Relaxed structures: PbCdSn2Se4

In PbCdSn2Se4, a fraction x of the Se atoms was replaced by Te. Every composition used one cell of 8 atoms with 4 of these sites, and the atoms and the lattice relaxed.

PbCdSn2Se4 (Pmmm), relaxed in optB88-vdW (VASP):
{"group": "Pmmm", "cell": {"a": 4.228, "b": 6.058, "c": 8.494}, "sites": [["Cd", "1a", 0, 0, 0], ["Pb", "1c", 0, 0, 0.5], ["Se", "1e", 0, 0.5, 0], ["Se", "1g", 0, 0.5, 0.5], ["Se", "2s", 0.5, 0, 0.2307], ["Sn", "2t", 0.5, 0.5, 0.2452]]}

PbCdSn2Se4 (Pmmm), relaxed in mBEEF (VASP):
{"group": "Pmmm", "cell": {"a": 4.202, "b": 6.028, "c": 8.458}, "sites": [["Cd", "1a", 0, 0, 0], ["Pb", "1c", 0, 0, 0.5], ["Se", "1e", 0, 0.5, 0], ["Se", "1g", 0, 0.5, 0.5], ["Se", "2s", 0.5, 0, 0.2309], ["Sn", "2t", 0.5, 0.5, 0.2446]]}

PbCdSn2Se4 (Pmmm), relaxed in HSE06 (our DFT code):
{"group": "Pmmm", "cell": {"a": 4.201, "b": 6.022, "c": 8.438}, "sites": [["Cd", "1a", 0, 0, 0], ["Pb", "1c", 0, 0, 0.5], ["Se", "1e", 0, 0.5, 0], ["Se", "1g", 0, 0.5, 0.5], ["Se", "2s", 0.5, 0, 0.2293], ["Sn", "2t", 0.5, 0.5, 0.2444]]}

PbCdSn2Se4 (Pmmm), relaxed in B3PW91 (VASP):
{"group": "Pmmm", "cell": {"a": 4.227, "b": 6.032, "c": 8.46}, "sites": [["Cd", "1a", 0, 0, 0], ["Pb", "1c", 0, 0, 0.5], ["Se", "1e", 0, 0.5, 0], ["Se", "1g", 0, 0.5, 0.5], ["Se", "2s", 0.5, 0, 0.2285], ["Sn", "2t", 0.5, 0.5, 0.2442]]}

PbCdSn2TeSe3 (Pmmm), relaxed in HSE06 (our DFT code):
{"group": "Pmmm", "cell": {"a": 4.295, "b": 6.047, "c": 8.578}, "sites": [["Cd", "1a", 0, 0, 0], ["Pb", "1c", 0, 0, 0.5], ["Se", "1g", 0, 0.5, 0.5], ["Se", "2s", 0.5, 0, 0.2346], ["Sn", "2t", 0.5, 0.5, 0.2587], ["Te", "1e", 0, 0.5, 0]]}

PbCdSn2TeSe3 (Pmmm), relaxed in LDA (CP2K):
{"group": "Pmmm", "cell": {"a": 4.217, "b": 5.921, "c": 8.391}, "sites": [["Cd", "1a", 0, 0, 0], ["Pb", "1c", 0, 0, 0.5], ["Se", "1g", 0, 0.5, 0.5], ["Se", "2s", 0.5, 0, 0.2365], ["Sn", "2t", 0.5, 0.5, 0.2603], ["Te", "1e", 0, 0.5, 0]]}

PbCdSn2Te2Se2 (Pmmm), unstable to distortion according to a learned potential, relaxed in optB88-vdW (VASP):
{"group": "Pmmm", "cell": {"a": 4.386, "b": 6.203, "c": 8.796}, "sites": [["Cd", "1a", 0, 0, 0], ["Pb", "1c", 0, 0, 0.5], ["Se", "2s", 0.5, 0, 0.2338], ["Sn", "2t", 0.5, 0.5, 0.2469], ["Te", "1e", 0, 0.5, 0], ["Te", "1g", 0, 0.5, 0.5]]}

PbCdSn2Te2Se2 (Pmmm), unstable to distortion according to a learned potential, relaxed in r2SCAN+rVV10 (our DFT code):
{"group": "Pmmm", "cell": {"a": 4.324, "b": 6.133, "c": 8.697}, "sites": [["Cd", "1a", 0, 0, 0], ["Pb", "1c", 0, 0, 0.5], ["Se", "2s", 0.5, 0, 0.232], ["Sn", "2t", 0.5, 0.5, 0.2464], ["Te", "1e", 0, 0.5, 0], ["Te", "1g", 0, 0.5, 0.5]]}

PbCdSn2Te2Se2 (Pmmm), unstable to distortion according to a learned potential, relaxed in mBEEF (VASP):
{"group": "Pmmm", "cell": {"a": 4.358, "b": 6.146, "c": 8.711}, "sites": [["Cd", "1a", 0, 0, 0], ["Pb", "1c", 0, 0, 0.5], ["Se", "2s", 0.5, 0, 0.2346], ["Sn", "2t", 0.5, 0.5, 0.2478], ["Te", "1e", 0, 0.5, 0], ["Te", "1g", 0, 0.5, 0.5]]}

PbCdSn2Te2Se2 (Pmmm), unstable to distortion according to a learned potential, relaxed in HSE06 (our DFT code):
{"group": "Pmmm", "cell": {"a": 4.354, "b": 6.161, "c": 8.727}, "sites": [["Cd", "1a", 0, 0, 0], ["Pb", "1c", 0, 0, 0.5], ["Se", "2s", 0.5, 0, 0.2319], ["Sn", "2t", 0.5, 0.5, 0.2462], ["Te", "1e", 0, 0.5, 0], ["Te", "1g", 0, 0.5, 0.5]]}

PbCdSn2Te2Se2 (Pmmm), unstable to distortion according to a learned potential, relaxed in LDA (CP2K):
{"group": "Pmmm", "cell": {"a": 4.277, "b": 6.03, "c": 8.545}, "sites": [["Cd", "1a", 0, 0, 0], ["Pb", "1c", 0, 0, 0.5], ["Se", "2s", 0.5, 0, 0.2345], ["Sn", "2t", 0.5, 0.5, 0.2474], ["Te", "1e", 0, 0.5, 0], ["Te", "1g", 0, 0.5, 0.5]]}

PbCdSn2Te3Se (Pmmm), unstable to distortion according to a learned potential, relaxed in HSE06 (our DFT code):
{"group": "Pmmm", "cell": {"a": 4.368, "b": 6.353, "c": 8.79}, "sites": [["Cd", "1a", 0, 0, 0], ["Pb", "1c", 0, 0, 0.5], ["Se", "1e", 0, 0.5, 0], ["Sn", "2t", 0.5, 0.5, 0.2318], ["Te", "1g", 0, 0.5, 0.5], ["Te", "2s", 0.5, 0, 0.2297]]}

PbCdSn2Te3Se (Pmmm), unstable to distortion according to a learned potential, relaxed in LDA (CP2K):
{"group": "Pmmm", "cell": {"a": 4.296, "b": 6.214, "c": 8.606}, "sites": [["Cd", "1a", 0, 0, 0], ["Pb", "1c", 0, 0, 0.5], ["Se", "1e", 0, 0.5, 0], ["Sn", "2t", 0.5, 0.5, 0.2327], ["Te", "1g", 0, 0.5, 0.5], ["Te", "2s", 0.5, 0, 0.2324]]}

PbCdSn2Te4 (Pmmm), relaxed in optB88-vdW (VASP):
{"group": "Pmmm", "cell": {"a": 4.493, "b": 6.408, "c": 8.99}, "sites": [["Cd", "1a", 0, 0, 0], ["Pb", "1c", 0, 0, 0.5], ["Sn", "2t", 0.5, 0.5, 0.2466], ["Te", "1e", 0, 0.5, 0], ["Te", "1g", 0, 0.5, 0.5], ["Te", "2s", 0.5, 0, 0.2336]]}

PbCdSn2Te4 (Pmmm), relaxed in r2SCAN+rVV10 (our DFT code):
{"group": "Pmmm", "cell": {"a": 4.438, "b": 6.332, "c": 8.887}, "sites": [["Cd", "1a", 0, 0, 0], ["Pb", "1c", 0, 0, 0.5], ["Sn", "2t", 0.5, 0.5, 0.2463], ["Te", "1e", 0, 0.5, 0], ["Te", "1g", 0, 0.5, 0.5], ["Te", "2s", 0.5, 0, 0.2328]]}

PbCdSn2Te4 (Pmmm), relaxed in mBEEF (VASP):
{"group": "Pmmm", "cell": {"a": 4.444, "b": 6.343, "c": 8.892}, "sites": [["Cd", "1a", 0, 0, 0], ["Pb", "1c", 0, 0, 0.5], ["Sn", "2t", 0.5, 0.5, 0.2481], ["Te", "1e", 0, 0.5, 0], ["Te", "1g", 0, 0.5, 0.5], ["Te", "2s", 0.5, 0, 0.2344]]}

PbCdSn2Te4 (Pmmm), relaxed in HSE06 (our DFT code):
{"group": "Pmmm", "cell": {"a": 4.459, "b": 6.362, "c": 8.917}, "sites": [["Cd", "1a", 0, 0, 0], ["Pb", "1c", 0, 0, 0.5], ["Sn", "2t", 0.5, 0.5, 0.2461], ["Te", "1e", 0, 0.5, 0], ["Te", "1g", 0, 0.5, 0.5], ["Te", "2s", 0.5, 0, 0.2327]]}

PbCdSn2Te4 (Pmmm), relaxed in LDA (CP2K):
{"group": "Pmmm", "cell": {"a": 4.386, "b": 6.23, "c": 8.74}, "sites": [["Cd", "1a", 0, 0, 0], ["Pb", "1c", 0, 0, 0.5], ["Sn", "2t", 0.5, 0.5, 0.2472], ["Te", "1e", 0, 0.5, 0], ["Te", "1g", 0, 0.5, 0.5], ["Te", "2s", 0.5, 0, 0.235]]}
